Relaxed structures: ScIr

In ScIr, a fraction x of the Ir atoms was replaced by Ag. Every composition used one cell of 6 atoms with 3 of these sites, and the atoms and the lattice relaxed.

Sc3Ag2Ir (P-3m1), relaxed in LDA (GPAW):
{"group": "P-3m1", "cell": {"a": 4.614, "c": 5.701}, "sites": [["Ag", "2d", "1/3", "2/3", 0.6532], ["Ir", "1a", 0, 0, 0], ["Sc", "1b", 0, 0, 0.5], ["Sc", "2d", "1/3", "2/3", 0.1474]]}
